Relaxed structures: ZrGaSe

In ZrGaSe, every Ga atom was replaced by Al or In. Each began in the structure of ZrGaSe, and the atoms and the lattice relaxed within its symmetry.

ZrGaSe (P4/nmm), relaxed in LDA (VASP):
{"group": "P4/nmm", "origin": 2, "cell": {"a": 3.632, "c": 8.342}, "sites": [["Ga", "2a", 0.25, 0.75, 0], ["Se", "2c", 0.25, 0.25, 0.3798], ["Zr", "2c", 0.25, 0.25, 0.7274]]}

ZrGaSe (P4/nmm), relaxed in SCAN+rVV10 (VASP):
{"group": "P4/nmm", "origin": 2, "cell": {"a": 3.667, "c": 8.511}, "sites": [["Ga", "2a", 0.25, 0.75, 0], ["Se", "2c", 0.25, 0.25, 0.3792], ["Zr", "2c", 0.25, 0.25, 0.7289]]}

ZrGaSe (P4/nmm), relaxed in SCAN (GPAW):
{"group": "P4/nmm", "origin": 2, "cell": {"a": 3.679, "c": 8.505}, "sites": [["Ga", "2a", 0.25, 0.75, 0], ["Se", "2c", 0.25, 0.25, 0.378], ["Zr", "2c", 0.25, 0.25, 0.7286]]}

ZrAlSe (P4/nmm), relaxed in LDA (VASP):
{"group": "P4/nmm", "origin": 2, "cell": {"a": 3.659, "c": 8.482}, "sites": [["Al", "2a", 0.25, 0.75, 0], ["Se", "2c", 0.25, 0.25, 0.3801], ["Zr", "2c", 0.25, 0.25, 0.7228]]}

ZrAlSe (P4/nmm), relaxed in SCAN+rVV10 (VASP):
{"group": "P4/nmm", "origin": 2, "cell": {"a": 3.696, "c": 8.644}, "sites": [["Al", "2a", 0.25, 0.75, 0], ["Se", "2c", 0.25, 0.25, 0.3803], ["Zr", "2c", 0.25, 0.25, 0.7239]]}

ZrAlSe (P4/nmm), relaxed in SCAN (GPAW):
{"group": "P4/nmm", "origin": 2, "cell": {"a": 3.702, "c": 8.643}, "sites": [["Al", "2a", 0.25, 0.75, 0], ["Se", "2c", 0.25, 0.25, 0.3793], ["Zr", "2c", 0.25, 0.25, 0.7244]]}

ZrInSe (P4/nmm), relaxed in r2SCAN (our DFT code):
{"group": "P4/nmm", "origin": 2, "cell": {"a": 3.881, "c": 8.71}, "sites": [["In", "2a", 0.25, 0.75, 0], ["Se", "2c", 0.25, 0.25, 0.3826], ["Zr", "2c", 0.25, 0.25, 0.7123]]}

ZrInSe (P4/nmm), relaxed in PBEsol (our DFT code):
{"group": "P4/nmm", "origin": 2, "cell": {"a": 3.845, "c": 8.575}, "sites": [["In", "2a", 0.25, 0.75, 0], ["Se", "2c", 0.25, 0.25, 0.382], ["Zr", "2c", 0.25, 0.25, 0.7117]]}

ZrInSe (P4/nmm), relaxed in LDA (VASP):
{"group": "P4/nmm", "origin": 2, "cell": {"a": 3.818, "c": 8.507}, "sites": [["In", "2a", 0.25, 0.75, 0], ["Se", "2c", 0.25, 0.25, 0.3813], ["Zr", "2c", 0.25, 0.25, 0.7121]]}

ZrInSe (P4/nmm), relaxed in SCAN+rVV10 (VASP):
{"group": "P4/nmm", "origin": 2, "cell": {"a": 3.865, "c": 8.639}, "sites": [["In", "2a", 0.25, 0.75, 0], ["Se", "2c", 0.25, 0.25, 0.3824], ["Zr", "2c", 0.25, 0.25, 0.7134]]}

ZrInSe (P4/nmm), relaxed in SCAN (GPAW):
{"group": "P4/nmm", "origin": 2, "cell": {"a": 3.865, "c": 8.647}, "sites": [["In", "2a", 0.25, 0.75, 0], ["Se", "2c", 0.25, 0.25, 0.3821], ["Zr", "2c", 0.25, 0.25, 0.7135]]}

ZrAlSe (P4/nmm), held on the lattice of ZrGaSe, relaxed in r2SCAN (our DFT code):
{"group": "P4/nmm", "origin": 2, "cell": {"a": 3.684, "c": 8.575}, "sites": [["Al", "2a", 0.25, 0.75, 0], ["Se", "2c", 0.25, 0.25, 0.3797], ["Zr", "2c", 0.25, 0.25, 0.7238]]}

ZrAlSe (P4/nmm), held on the lattice of ZrGaSe, relaxed in PBEsol (our DFT code):
{"group": "P4/nmm", "origin": 2, "cell": {"a": 3.655, "c": 8.415}, "sites": [["Al", "2a", 0.25, 0.75, 0], ["Se", "2c", 0.25, 0.25, 0.38], ["Zr", "2c", 0.25, 0.25, 0.7227]]}

ZrAlSe (P4/nmm), held on the lattice of ZrGaSe, relaxed in LDA (VASP):
{"group": "P4/nmm", "origin": 2, "cell": {"a": 3.632, "c": 8.343}, "sites": [["Al", "2a", 0.25, 0.75, 0], ["Se", "2c", 0.25, 0.25, 0.3793], ["Zr", "2c", 0.25, 0.25, 0.7228]]}

ZrAlSe (P4/nmm), held on the lattice of ZrGaSe, relaxed in SCAN+rVV10 (VASP):
{"group": "P4/nmm", "origin": 2, "cell": {"a": 3.666, "c": 8.515}, "sites": [["Al", "2a", 0.25, 0.75, 0], ["Se", "2c", 0.25, 0.25, 0.3804], ["Zr", "2c", 0.25, 0.25, 0.7237]]}

ZrAlSe (P4/nmm), held on the lattice of ZrGaSe, relaxed in SCAN (GPAW):
{"group": "P4/nmm", "origin": 2, "cell": {"a": 3.679, "c": 8.507}, "sites": [["Al", "2a", 0.25, 0.75, 0], ["Se", "2c", 0.25, 0.25, 0.3791], ["Zr", "2c", 0.25, 0.25, 0.7239]]}
